Relaxed structures: InAlPSb

Films of InAlPSb with (11-20) faces were cut to different thicknesses. Each has the bulk's composition, and bare surfaces. Indices refer to the conventional cell of the ordered crystal (R3m). The in-plane lattice was held at the bulk's, and all atoms relaxed.

The (11-20) surface of InAlPSb (R3m), 4.3 Å film, relaxed in PBEsol (GPAW):
8
Lattice="7.3273 0.0001 0 -2.4683 6.94 0 0 0 15.1309" pbc="T T F"
Sb 5.981 3.667 6.105
P 3.379 0.075 6.377
In 3.778 2.395 7.273
Al -0.971 6.008 7.303
Al 0.263 2.538 7.827
In 2.544 5.865 7.858
P 2.145 3.545 8.754
Sb 7.215 0.197 9.026

The (11-20) surface of InAlPSb (R3m), 6.4 Å film, relaxed in r2SCAN (VASP):
12
Lattice="7.3677 -0.0003 0 -2.4822 6.9792 0 0 0 17.2617" pbc="T T F"
Sb -1.109 3.495 6.171
P 1.098 6.95 6.359
In 3.746 2.442 6.896
Al -0.948 6.035 6.886
Sb 7.248 0.174 8.631
Al -0.104 2.866 8.631
P 2.181 3.559 8.631
In 2.102 6.156 8.631
In 3.746 2.442 10.366
Al -0.948 6.035 10.376
P 1.098 6.95 10.903
Sb -1.109 3.495 11.091

The (11-20) surface of InAlPSb (R3m), 6.4 Å film, relaxed in PBEsol (GPAW):
12
Lattice="7.3273 0.0001 0 -2.4683 6.94 0 0 0 17.2617" pbc="T T F"
Sb -1.101 3.469 6.172
P 1.11 6.903 6.351
In 3.737 2.421 6.92
Al -0.944 5.994 6.92
Sb 7.189 0.192 8.631
Al -0.128 2.876 8.631
P 2.171 3.544 8.631
In 2.075 6.13 8.631
In 3.737 2.421 10.342
Al -0.944 5.994 10.342
P 1.11 6.903 10.911
Sb -1.101 3.469 11.09

The (11-20) surface of InAlPSb (R3m), 8.5 Å film, relaxed in r2SCAN (VASP):
16
Lattice="7.3677 -0.0003 0 -2.4822 6.9792 0 0 0 19.3926" pbc="T T F"
Sb -1.117 3.502 6.085
P 1.106 6.948 6.388
In 3.826 2.416 7.031
Al -0.907 5.986 6.977
Al -0.015 2.793 8.436
In 2.182 6.108 8.552
Sb 7.316 0.13 8.714
P 2.227 3.523 8.673
P 3.468 0.033 10.719
Sb 6.075 3.62 10.679
In 3.423 2.618 10.84
Al -1.257 6.282 10.957
Al 0.334 2.496 12.415
In 2.584 5.905 12.362
P 2.347 3.459 13.004
Sb 0.124 0.013 13.307

The (11-20) surface of InAlPSb (R3m), 8.5 Å film, relaxed in PBEsol (GPAW):
16
Lattice="7.3273 0.0001 0 -2.4683 6.94 0 0 0 19.3926" pbc="T T F"
Sb -1.12 3.486 6.073
P 1.117 6.901 6.395
Al -0.899 5.939 7.033
In 3.822 2.394 7.065
Al -0.032 2.789 8.415
In 2.167 6.075 8.566
Sb 7.265 0.142 8.745
P 2.217 3.505 8.678
Sb 6.031 3.612 10.647
P 3.451 0.035 10.714
In 3.402 2.605 10.827
Al -1.266 6.259 10.977
In 2.588 5.864 12.328
Al 0.335 2.469 12.36
P 2.352 3.431 12.998
Sb 0.114 0.016 13.32

The (11-20) surface of InAlPSb (R3m), 10.7 Å film, relaxed in r2SCAN (VASP):
20
Lattice="7.3677 -0.0003 0 -2.4822 6.9792 0 0 0 21.5234" pbc="T T F"
Sb -1.077 3.468 6.117
P 1.156 6.929 6.403
Al -0.872 5.972 6.924
In 3.849 2.399 7.023
Al -0.008 2.778 8.495
Sb 7.322 0.117 8.61
In 2.195 6.109 8.608
P 2.236 3.523 8.655
P 3.511 0.016 10.762
In 3.434 2.619 10.762
Sb -1.239 3.567 10.762
Al -1.206 6.233 10.762
Sb 7.322 0.117 12.914
P 2.236 3.523 12.868
In 2.195 6.109 12.916
Al -0.008 2.778 13.028
In 3.849 2.399 14.501
Al -0.872 5.972 14.599
P 1.156 6.929 15.121
Sb -1.077 3.468 15.407

The (11-20) surface of InAlPSb (R3m), 10.7 Å film, relaxed in PBEsol (GPAW):
20
Lattice="7.3273 0.0001 0 -2.4683 6.94 0 0 0 21.5234" pbc="T T F"
Sb -1.073 3.441 6.122
P 1.17 6.884 6.409
Al -0.863 5.926 6.969
In 3.842 2.377 7.063
Al -0.024 2.774 8.498
Sb 7.27 0.126 8.622
In 2.178 6.078 8.62
P 2.228 3.508 8.667
P 3.497 0.02 10.762
In 3.414 2.605 10.762
Sb -1.239 3.548 10.762
Al -1.212 6.203 10.762
Sb 7.27 0.126 12.901
P 2.228 3.508 12.857
In 2.178 6.078 12.903
Al -0.024 2.774 13.025
In 3.842 2.377 14.46
Al -0.863 5.926 14.555
P 1.17 6.884 15.115
Sb -1.073 3.441 15.401
